Relaxed structures: TiSi2C2Sn

In TiSi2C2Sn, every Ti atom was replaced by V, Ta or Pb. Each began in the structure of TiSi2C2Sn, and the atoms and the lattice relaxed within its symmetry.

PbSi2C2Sn (P3m1), unstable to distortion according to a learned potential, relaxed in PBEsol (GPAW):
{"group": "P3m1", "cell": {"a": 3.139, "c": 11.619}, "sites": [["C", "1a", 0, 0, 0.949], ["C", "1c", "2/3", "1/3", 0.7347], ["Pb", "1b", "1/3", "2/3", 0.2405], ["Si", "1a", 0, 0, 0.7836], ["Si", "1b", "1/3", "2/3", 0.0003], ["Sn", "1c", "2/3", "1/3", 0.542]]}

PbSi2C2Sn (P3m1), held on the lattice of TiSi2C2Sn, relaxed in PBEsol (GPAW):
{"group": "P3m1", "cell": {"a": 3.092, "c": 10.257}, "sites": [["C", "1a", 0, 0, 0.9585], ["C", "1c", "2/3", "1/3", 0.7281], ["Pb", "1b", "1/3", "2/3", 0.26], ["Si", "1a", 0, 0, 0.7768], ["Si", "1b", "1/3", "2/3", 0.0095], ["Sn", "1c", "2/3", "1/3", 0.5171]]}
